Relaxed structures: W2AgCuAl8

In W2AgCuAl8, every Ag atom was replaced by Ti, Ru or Rh. Each began in the structure of W2AgCuAl8, and the atoms and the lattice relaxed within its symmetry.

W2AgCuAl8 (P312), relaxed in LDA (VASP):
{"group": "P312", "cell": {"a": 4.934, "c": 8.458}, "sites": [["Ag", "1e", "2/3", "1/3", 0], ["Al", "1a", 0, 0, 0], ["Al", "1b", 0, 0, 0.5], ["Al", "6l", 0.0065, 0.349, 0.2549], ["Cu", "1d", "1/3", "2/3", 0.5], ["W", "1c", "1/3", "2/3", 0], ["W", "1f", "2/3", "1/3", 0.5]]}

W2AgCuAl8 (P312), relaxed in MS-B86bl (VASP):
{"group": "P312", "cell": {"a": 4.99, "c": 8.55}, "sites": [["Ag", "1e", "2/3", "1/3", 0], ["Al", "1a", 0, 0, 0], ["Al", "1b", 0, 0, 0.5], ["Al", "6l", 0.006, 0.3497, 0.2546], ["Cu", "1d", "1/3", "2/3", 0.5], ["W", "1c", "1/3", "2/3", 0], ["W", "1f", "2/3", "1/3", 0.5]]}

W2TiCuAl8 (P312), relaxed in PBEsol (our DFT code):
{"group": "P312", "cell": {"a": 4.888, "c": 8.702}, "sites": [["Al", "1a", 0, 0, 0], ["Al", "1b", 0, 0, 0.5], ["Al", "6l", 0.0095, 0.3446, 0.2596], ["Cu", "1d", "1/3", "2/3", 0.5], ["Ti", "1e", "2/3", "1/3", 0], ["W", "1c", "1/3", "2/3", 0], ["W", "1f", "2/3", "1/3", 0.5]]}

W2TiCuAl8 (P312), relaxed in LDA (VASP):
{"group": "P312", "cell": {"a": 4.859, "c": 8.634}, "sites": [["Al", "1a", 0, 0, 0], ["Al", "1b", 0, 0, 0.5], ["Al", "6l", 0.0096, 0.3451, 0.2596], ["Cu", "1d", "1/3", "2/3", 0.5], ["Ti", "1e", "2/3", "1/3", 0], ["W", "1c", "1/3", "2/3", 0], ["W", "1f", "2/3", "1/3", 0.5]]}

W2RuCuAl8 (P312), relaxed in PBEsol (our DFT code):
{"group": "P312", "cell": {"a": 4.815, "c": 8.734}, "sites": [["Al", "1a", 0, 0, 0], ["Al", "1b", 0, 0, 0.5], ["Al", "6l", 0.3445, 0.0043, 0.2518], ["Cu", "1d", "1/3", "2/3", 0.5], ["Ru", "1e", "2/3", "1/3", 0], ["W", "1c", "1/3", "2/3", 0], ["W", "1f", "2/3", "1/3", 0.5]]}

W2RuCuAl8 (P312), relaxed in LDA (VASP):
{"group": "P312", "cell": {"a": 4.789, "c": 8.67}, "sites": [["Al", "1a", 0, 0, 0], ["Al", "1b", 0, 0, 0.5], ["Al", "6l", 0.3447, 0.0041, 0.252], ["Cu", "1d", "1/3", "2/3", 0.5], ["Ru", "1e", "2/3", "1/3", 0], ["W", "1c", "1/3", "2/3", 0], ["W", "1f", "2/3", "1/3", 0.5]]}

W2RhCuAl8 (P312), relaxed in PBEsol (our DFT code):
{"group": "P312", "cell": {"a": 4.834, "c": 8.671}, "sites": [["Al", "1a", 0, 0, 0], ["Al", "1b", 0, 0, 0.5], ["Al", "6l", 0.3434, 0.0031, 0.2517], ["Cu", "1d", "1/3", "2/3", 0.5], ["Rh", "1e", "2/3", "1/3", 0], ["W", "1c", "1/3", "2/3", 0], ["W", "1f", "2/3", "1/3", 0.5]]}

W2RhCuAl8 (P312), relaxed in LDA (VASP):
{"group": "P312", "cell": {"a": 4.808, "c": 8.606}, "sites": [["Al", "1a", 0, 0, 0], ["Al", "1b", 0, 0, 0.5], ["Al", "6l", 0.3436, 0.003, 0.2518], ["Cu", "1d", "1/3", "2/3", 0.5], ["Rh", "1e", "2/3", "1/3", 0], ["W", "1c", "1/3", "2/3", 0], ["W", "1f", "2/3", "1/3", 0.5]]}

W2RhCuAl8 (P312), relaxed in MS-B86bl (VASP):
{"group": "P312", "cell": {"a": 4.849, "c": 8.728}, "sites": [["Al", "1a", 0, 0, 0], ["Al", "1b", 0, 0, 0.5], ["Al", "6l", 0.3431, 0.0032, 0.2516], ["Cu", "1d", "1/3", "2/3", 0.5], ["Rh", "1e", "2/3", "1/3", 0], ["W", "1c", "1/3", "2/3", 0], ["W", "1f", "2/3", "1/3", 0.5]]}
